Relaxed structures: SrCo4Ge6

The outermost plane of Ge on both faces of a (001) film of SrCo4Ge6 was replaced by Si, Sn or Pb. The film has 22 atoms in its cell. They relaxed, at the in-plane lattice that an earlier step gave it.

A (001) film of SrCo4Ge6, about 8 Å thick (on the ordered crystal's own axes), relaxed in PBEsol:
22
Lattice="6.2749 0 0 0 6.2749 0 0 0 20.594" pbc="T T F"
Ge 5.349 0.926 6.298
Ge 0.926 5.349 6.298
Sr 3.137 3.137 6.993
Co 1.042 1.042 7.638
Co 5.233 5.233 7.638
Ge 3.137 0 8.027
Ge 0 3.137 8.027
Co 5.241 1.034 8.883
Co 1.034 5.241 8.883
Ge 1.106 1.106 9.976
Ge 5.169 5.169 9.976
Ge 4.244 2.031 10.618
Ge 2.031 4.244 10.618
Co 2.104 2.104 11.711
Co 4.171 4.171 11.711
Ge 3.137 0 12.567
Ge 0 3.137 12.567
Co 4.18 2.095 12.956
Co 2.095 4.18 12.956
Sr 0 0 13.601
Ge 2.212 2.212 14.296
Ge 4.063 4.063 14.296

A (001) film of SrCo4Ge6, about 8 Å thick (on the ordered crystal's own axes), with Si for the outermost Ge, relaxed in PBEsol:
22
Lattice="6.2749 0 0 0 6.2749 0 0 0 20.9985" pbc="T T F"
Si 5.396 0.879 6.665
Si 0.879 5.396 6.665
Sr 3.137 3.137 7.051
Co 1.063 1.063 7.845
Co 5.211 5.211 7.845
Ge 3.137 0 8.194
Ge 0 3.137 8.194
Co 5.257 1.018 9.09
Co 1.018 5.257 9.09
Ge 1.103 1.103 10.193
Ge 5.172 5.172 10.193
Ge 4.24 2.034 10.806
Ge 2.034 4.24 10.806
Co 2.119 2.119 11.908
Co 4.155 4.155 11.908
Ge 3.137 0 12.805
Ge 0 3.137 12.805
Co 4.201 2.074 13.154
Co 2.074 4.201 13.154
Sr 0 0 13.948
Si 2.258 2.258 14.333
Si 4.017 4.017 14.333

A (001) film of SrCo4Ge6, about 8 Å thick (on the ordered crystal's own axes), with Sn for the outermost Ge, relaxed in PBEsol:
22
Lattice="6.2749 0 0 0 6.2749 0 0 0 20.9985" pbc="T T F"
Sn 5.244 1.031 6.218
Sn 1.031 5.244 6.218
Sr 3.137 3.137 7.678
Co 1.039 1.039 7.829
Co 5.236 5.236 7.829
Ge 3.137 0 8.229
Ge 0 3.137 8.229
Co 5.245 1.03 9.084
Co 1.03 5.245 9.084
Ge 1.128 1.128 10.155
Ge 5.147 5.147 10.155
Ge 4.265 2.01 10.843
Ge 2.01 4.265 10.843
Co 2.107 2.107 11.914
Co 4.167 4.167 11.914
Ge 3.137 0 12.769
Ge 0 3.137 12.769
Co 4.177 2.098 13.17
Co 2.098 4.177 13.17
Sr 0 0 13.32
Sn 2.106 2.106 14.78
Sn 4.168 4.168 14.78

A (001) film of SrCo4Ge6, about 8 Å thick (on the ordered crystal's own axes), with Pb for the outermost Ge, relaxed in PBEsol:
22
Lattice="6.2749 0 0 0 6.2749 0 0 0 20.9985" pbc="T T F"
Pb 5.177 1.098 6.101
Pb 1.098 5.177 6.101
Co 1.036 1.036 7.805
Co 5.239 5.239 7.805
Sr 3.137 3.137 8.007
Ge 3.137 0 8.202
Ge 0 3.137 8.202
Co 5.258 1.017 9.092
Co 1.017 5.258 9.092
Ge 1.159 1.159 10.121
Ge 5.116 5.116 10.121
Ge 4.296 1.978 10.877
Ge 1.978 4.296 10.877
Co 2.121 2.121 11.907
Co 4.154 4.154 11.907
Ge 3.137 0 12.797
Ge 0 3.137 12.797
Sr 0 0 12.991
Co 4.173 2.101 13.193
Co 2.101 4.173 13.193
Pb 2.039 2.039 14.898
Pb 4.236 4.236 14.898
